Relaxed structures: Ni2InSb

Films of Ni2InSb with (100) faces were cut to different thicknesses. Each has the bulk's composition, and bare surfaces. Indices refer to the conventional cell of the ordered crystal (Pmn21). The in-plane lattice was held at the bulk's, and all atoms relaxed.

The (100) surface of Ni2InSb (Pmn21), 3.8 Å film, relaxed in PBE (VASP):
8
Lattice="6.0355 0 0 0 5.9891 0 0 0 14.8996" pbc="T T F"
Sb 3.037 2.995 5.806
Ni 4.092 1.147 7.059
Ni 4.092 4.842 7.059
In 0.339 0 7.228
In 5.696 2.994 7.672
Ni 1.943 1.847 7.841
Ni 1.943 4.142 7.841
Sb 2.998 0 9.093

The (100) surface of Ni2InSb (Pmn21), 5.7 Å film, relaxed in PBE (VASP):
12
Lattice="6.0355 0 0 0 5.9891 0 0 0 16.7993" pbc="T T F"
Sb 3.416 3.514 6.343
In 0.319 5.469 6.602
Ni 4.338 1.146 6.694
Ni 1.514 1.907 6.68
Sb 2.635 0.532 8.4
In 5.715 2.519 8.4
Ni 1.821 4.017 8.4
Ni 4.408 4.794 8.4
Ni 4.338 1.146 10.105
Ni 1.514 1.907 10.12
In 0.319 5.469 10.197
Sb 3.416 3.514 10.456

The (100) surface of Ni2InSb (Pmn21), 7.6 Å film, relaxed in PBE (VASP):
16
Lattice="6.0355 0 0 0 5.9891 0 0 0 18.6989" pbc="T T F"
Sb 3.496 3.523 6.237
In 0.343 5.554 6.602
Ni 4.325 1.175 6.727
Ni 1.621 1.923 6.756
Ni 1.792 4.074 8.216
Ni 4.467 4.77 8.275
Sb 2.698 0.533 8.475
In 5.771 2.403 8.498
Sb 3.337 3.528 10.224
In 0.265 5.398 10.2
Ni 1.568 1.776 10.424
Ni 4.243 1.079 10.483
Ni 4.414 4.918 11.943
Ni 1.71 4.169 11.972
In 5.692 2.56 12.097
Sb 2.539 0.529 12.461
